Relaxed structures: Mg2AgGaTe4

In Mg2AgGaTe4, every Mg atom was replaced by Ca or Cd. Each began in the structure of Mg2AgGaTe4, and the atoms and the lattice relaxed within its symmetry.

Mg2AgGaTe4 (I-42m), relaxed in LDA (Quantum ESPRESSO):
{"group": "I-42m", "cell": {"a": 6.294, "c": 12.355}, "sites": [["Ag", "2a", 0, 0, 0], ["Ga", "2b", 0, 0, 0.5], ["Mg", "4d", 0, 0.5, 0.25], ["Te", "8i", 0.2414, 0.2414, 0.62]]}

Ca2AgGaTe4 (I-42m), unstable to distortion according to a learned potential, relaxed in LDA (Quantum ESPRESSO):
{"group": "I-42m", "cell": {"a": 6.417, "c": 13.493}, "sites": [["Ag", "2a", 0, 0, 0], ["Ca", "4d", 0, 0.5, 0.25], ["Ga", "2b", 0, 0, 0.5], ["Te", "8i", 0.2398, 0.2398, 0.6072]]}

Cd2AgGaTe4 (I-42m), relaxed in LDA (Quantum ESPRESSO):
{"group": "I-42m", "cell": {"a": 6.307, "c": 12.439}, "sites": [["Ag", "2a", 0, 0, 0], ["Cd", "4d", 0, 0.5, 0.25], ["Ga", "2b", 0, 0, 0.5], ["Te", "8i", 0.2426, 0.2426, 0.6179]]}

Cd2AgGaTe4 (I-42m), held on the lattice of Mg2AgGaTe4, relaxed in r2SCAN (VASP):
{"group": "I-42m", "cell": {"a": 6.43, "c": 12.461}, "sites": [["Ag", "2a", 0, 0, 0], ["Cd", "4d", 0, 0.5, 0.25], ["Ga", "2b", 0, 0, 0.5], ["Te", "8i", 0.2396, 0.2396, 0.6176]]}

Cd2AgGaTe4 (I-42m), held on the lattice of Mg2AgGaTe4, relaxed in PBEsol (VASP):
{"group": "I-42m", "cell": {"a": 6.363, "c": 12.48}, "sites": [["Ag", "2a", 0, 0, 0], ["Cd", "4d", 0, 0.5, 0.25], ["Ga", "2b", 0, 0, 0.5], ["Te", "8i", 0.2423, 0.2423, 0.6176]]}

Cd2AgGaTe4 (I-42m), held on the lattice of Mg2AgGaTe4, relaxed in LDA (Quantum ESPRESSO):
{"group": "I-42m", "cell": {"a": 6.294, "c": 12.354}, "sites": [["Ag", "2a", 0, 0, 0], ["Cd", "4d", 0, 0.5, 0.25], ["Ga", "2b", 0, 0, 0.5], ["Te", "8i", 0.2426, 0.2426, 0.6179]]}
